Computed properties of TaIrCuAl (F-43m)

The starting structure is a calculated one from the Open Quantum Materials Database.

We optimised the atoms and lattice with plane-wave r2SCAN in VASP, keeping the symmetry. We then ran the hybrid HSE06 (VASP) on the result. For comparison we relaxed it with PBEsol (VASP).

Computing times, on virtual CPUs of a shared AMD EPYC server
Method | k-points | One run
r2SCAN (VASP) | 10×10×10 | 4.2 min on 1 CPU
PBEsol (VASP) | 10×10×10 | 51 s on 1 CPU
SCAN (VASP) | 10×10×10 | 3.4 min on 2 CPUs
mBEEF (VASP) | 10×10×10 | 2.6 min on 2 CPUs
HSE06 (VASP) | 6×6×6 | 5.3 min on 16 CPUs
B3PW91 (VASP) | 4×4×4 | 2.8 min on 12 CPUs
One run is the wall time to compute the 4-atom cell from scratch, at fixed geometry with those k-points, plus any analysis of its bands, orbitals and charges, which differs between methods. Semilocal runs correct the energies, forces and stresses of B3PW91 (VASP) for a coarse k-mesh, and a single run's time leaves them out.

Spin-orbit coupling is left out of the properties listed below, though the crystal holds Ir. The thermal expansion is from quasi-harmonic theory to first order, for the perfect crystal. Against 74 measured crystals, r2SCAN's mean coefficient was typically 10% off, and one time in ten 30% or more. PBEsol's was no worse, at 9% and 21%. The phonons were computed in supercells, with k-meshes of their own.

data_TaIrCuAl
_symmetry_space_group_name_H-M 'F-43m'
_symmetry_Int_Tables_number 216
_cell_length_a 6.157
_cell_length_b 6.157
_cell_length_c 6.157
_cell_angle_alpha 90
_cell_angle_beta 90
_cell_angle_gamma 90
loop_
_atom_site_label
_atom_site_fract_x
_atom_site_fract_y
_atom_site_fract_z
Al1 0 0 0.5
Cu1 0.25 0.25 0.75
Ta1 0 0 0
Ir1 0.25 0.25 0.25

Method | Band gap (eV) | Formation energy (eV/atom) | Volume per atom (Å³) | Mean linear thermal expansion coefficient at 300 K (10⁻⁶/K)
r2SCAN | 0.32 | −0.564 | 14.59 | 9.68
HSE06 | 0.78 | n/a | n/a | n/a
PBEsol | 0.12 | −0.486 | 14.43 | 10.42

In r2SCAN the gap is indirect; the valence edge is mainly Ta d and Ir d; the conduction edge is mainly Ta d. The hybrid B3PW91 in the program VASP disagrees on the band gap, giving 1.17 eV.

At 0 K, r2SCAN finds no imaginary vibration at the zone centre, though the machine-learned potential PET-OMAD-S finds it unstable, with imaginary vibration in a supercell of 32 atoms (down to 55i cm⁻¹).